Relaxed structures: Ru2Ir9Co

In Ru2Ir9Co, one Co atom in 4 was replaced by Ga or Rh. All runs used one cell of 48 atoms, in which the atoms and the lattice relaxed.

Ga substituting for Co in Ru2Ir9Co (P4/mmm), 1 in 4, spin-polarized, relaxed in PBEsol:
{"group": "I4/mmm", "cell": {"a": 7.597, "c": 22.803}, "sites": [["Co", "2b", 0, 0, 0.5], ["Co", "4c", 0, 0.5, 0], ["Ga", "2a", 0, 0, 0], ["Ir", "8h", 0.2458, 0.2458, 0.5], ["Ir", "16m", 0.2499, 0.2499, 0.3332], ["Ir", "16n", 0, 0.2502, 0.2498], ["Ir", "16n", 0, 0.2504, 0.4173], ["Ir", "16n", 0, 0.2524, 0.0832], ["Ru", "4e", 0, 0, 0.1642], ["Ru", "4e", 0, 0, 0.3357], ["Ru", "8g", 0, 0.5, 0.1651]]}

Rh substituting for Co in Ru2Ir9Co (P4/mmm), 1 in 4, spin-polarized, relaxed in PBEsol:
{"group": "I4/mmm", "cell": {"a": 7.595, "c": 22.787}, "sites": [["Co", "2b", 0, 0, 0.5], ["Co", "4c", 0, 0.5, 0], ["Ir", "8h", 0.2487, 0.2487, 0.5], ["Ir", "16m", 0.2499, 0.2499, 0.3333], ["Ir", "16n", 0, 0.2498, 0.2501], ["Ir", "16n", 0, 0.2499, 0.4176], ["Ir", "16n", 0, 0.2521, 0.0831], ["Rh", "2a", 0, 0, 0], ["Ru", "4e", 0, 0, 0.1646], ["Ru", "4e", 0, 0, 0.3356], ["Ru", "8g", 0, 0.5, 0.1649]]}
